Relaxed structures: Ag6InAl

One point defect at a time was put into Ag6InAl: In-on-Al antisite; In vacancy; In interstitial. The perfect cell has 32 atoms. Its lattice was held, and the atoms relaxed.

Ag6InAl (R-3), relaxed in PBEsol:
{"group": "R-3", "cell": {"a": 7.593, "c": 8.465}, "sites": [["Ag", "18f", 0.0076, 0.7071, 0.2443], ["Al", "3b", 0, 0, 0.5], ["In", "3a", 0, 0, 0]]}

Ag6InAl (R-3), relaxed in r2SCAN+SOC:
{"group": "R-3", "cell": {"a": 7.671, "c": 8.561}, "sites": [["Ag", "18f", 0.0081, 0.304, 0.2444], ["Al", "3b", 0, 0, 0.5], ["In", "3a", 0, 0, 0]]}

A neutral In-on-Al antisite in Ag6InAl (R-3), 32-atom cell, relaxed in r2SCAN:
{"group": "R-3", "cell": {"a": 15.349, "c": 8.566}, "sites": [["Ag", "18f", 0.0039, 0.1537, 0.7561], ["Ag", "18f", 0.0051, 0.651, 0.7503], ["Ag", "18f", 0.0152, 0.1846, 0.0916], ["Ag", "18f", 0.0276, 0.8338, 0.5796], ["Al", "9d", 0, 0.5, 0.5], ["In", "3a", 0, 0, 0], ["In", "3b", 0, 0, 0.5], ["In", "9e", 0, 0.5, 0]]}

A neutral In-on-Al antisite in Ag6InAl (R-3), 32-atom cell, relaxed in PBEsol:
{"group": "R-3", "cell": {"a": 15.185, "c": 8.465}, "sites": [["Ag", "18f", 0.0038, 0.8518, 0.7558], ["Ag", "18f", 0.0049, 0.3553, 0.7511], ["Ag", "18f", 0.0169, 0.8308, 0.091], ["Ag", "18f", 0.028, 0.1944, 0.5798], ["Al", "9d", 0, 0.5, 0.5], ["In", "3a", 0, 0, 0], ["In", "3b", 0, 0, 0.5], ["In", "9e", 0, 0.5, 0]]}

A neutral In-on-Al antisite in Ag6InAl (R-3), 32-atom cell, relaxed in r2SCAN+SOC:
{"group": "R-3", "cell": {"a": 15.343, "c": 8.561}, "sites": [["Ag", "18f", 0.0039, 0.8502, 0.7561], ["Ag", "18f", 0.0051, 0.354, 0.7504], ["Ag", "18f", 0.0151, 0.8306, 0.0915], ["Ag", "18f", 0.0275, 0.1937, 0.5796], ["Al", "9d", 0, 0.5, 0.5], ["In", "3a", 0, 0, 0], ["In", "3b", 0, 0, 0.5], ["In", "9e", 0, 0.5, 0]]}

A neutral In vacancy in Ag6InAl (R-3), 32-atom cell, relaxed in r2SCAN:
{"group": "R-3", "cell": {"a": 15.349, "c": 8.566}, "sites": [["Ag", "18f", 0.0029, 0.151, 0.7526], ["Ag", "18f", 0.0064, 0.6533, 0.7553], ["Ag", "18f", 0.0094, 0.1745, 0.0829], ["Ag", "18f", 0.0177, 0.836, 0.5802], ["Al", "3b", 0, 0, 0.5], ["Al", "9d", 0, 0.5, 0.5], ["In", "9e", 0, 0.5, 0]]}

A neutral In vacancy in Ag6InAl (R-3), 32-atom cell, relaxed in PBEsol:
{"group": "R-3", "cell": {"a": 15.185, "c": 8.465}, "sites": [["Ag", "18f", 0.0024, 0.8537, 0.7526], ["Ag", "18f", 0.0064, 0.3547, 0.7554], ["Ag", "18f", 0.0104, 0.8348, 0.0832], ["Ag", "18f", 0.0194, 0.1838, 0.58], ["Al", "3b", 0, 0, 0.5], ["Al", "9d", 0, 0.5, 0.5], ["In", "9e", 0, 0.5, 0]]}

A neutral In vacancy in Ag6InAl (R-3), 32-atom cell, relaxed in r2SCAN+SOC:
{"group": "R-3", "cell": {"a": 15.343, "c": 8.561}, "sites": [["Ag", "18f", 0.0028, 0.8518, 0.7526], ["Ag", "18f", 0.0064, 0.3532, 0.7553], ["Ag", "18f", 0.0093, 0.8348, 0.0829], ["Ag", "18f", 0.0177, 0.1817, 0.5803], ["Al", "3b", 0, 0, 0.5], ["Al", "9d", 0, 0.5, 0.5], ["In", "9e", 0, 0.5, 0]]}

A neutral In interstitial in Ag6InAl (R-3), 32-atom cell, relaxed in r2SCAN:
{"group": "R3", "cell": {"a": 15.349, "c": 8.566}, "sites": [["Ag", "9b", 0.0023, 0.6452, 0.7288], ["Ag", "9b", 0.0058, 0.1693, 0.7407], ["Ag", "9b", 0.0151, 0.338, 0.5727], ["Ag", "9b", 0.0166, 0.8386, 0.568], ["Ag", "9b", 0.0182, 0.1889, 0.081], ["Ag", "9b", 0.1627, 0.1586, 0.2247], ["Ag", "9b", 0.168, 0.4593, 0.0747], ["Ag", "9b", 0.1694, 0.6792, 0.5594], ["Al", "3a", 0, 0, 0.7163], ["Al", "9b", 0.1637, 0.8284, 0.8006], ["In", "3a", 0, 0, 0.0415], ["In", "3a", 0, 0, 0.3958], ["In", "9b", 0.0074, 0.5031, 0.0148]]}

A neutral In interstitial in Ag6InAl (R-3), 32-atom cell, relaxed in PBEsol:
{"group": "R3", "cell": {"a": 15.185, "c": 8.465}, "sites": [["Ag", "9b", 0.004, 0.3485, 0.76], ["Ag", "9b", 0.0052, 0.8426, 0.7746], ["Ag", "9b", 0.0137, 0.8361, 0.1069], ["Ag", "9b", 0.0252, 0.6896, 0.6023], ["Ag", "9b", 0.0385, 0.2042, 0.5914], ["Ag", "9b", 0.1637, 0.476, 0.5863], ["Ag", "9b", 0.1689, 0.0056, 0.2576], ["Ag", "9b", 0.1728, 0.6847, 0.0991], ["Al", "3a", 0, 0, 0.2848], ["Al", "9b", 0.0023, 0.5044, 0.5331], ["In", "3a", 0, 0, 0.6053], ["In", "3a", 0, 0, 0.9591], ["In", "9b", 0.1691, 0.8297, 0.3222]]}

A neutral In interstitial in Ag6InAl (R-3), 32-atom cell, relaxed in r2SCAN+SOC:
{"group": "R3", "cell": {"a": 15.343, "c": 8.561}, "sites": [["Ag", "9b", 0.0038, 0.8413, 0.7753], ["Ag", "9b", 0.0047, 0.3483, 0.7611], ["Ag", "9b", 0.0128, 0.8364, 0.1072], ["Ag", "9b", 0.0239, 0.6883, 0.605], ["Ag", "9b", 0.0422, 0.2074, 0.5924], ["Ag", "9b", 0.1625, 0.4779, 0.5862], ["Ag", "9b", 0.1694, 0.006, 0.2598], ["Ag", "9b", 0.1717, 0.683, 0.0986], ["Al", "3a", 0, 0, 0.2831], ["Al", "9b", 0.0018, 0.505, 0.5316], ["In", "3a", 0, 0, 0.6036], ["In", "3a", 0, 0, 0.9579], ["In", "9b", 0.1697, 0.3407, 0.3181]]}
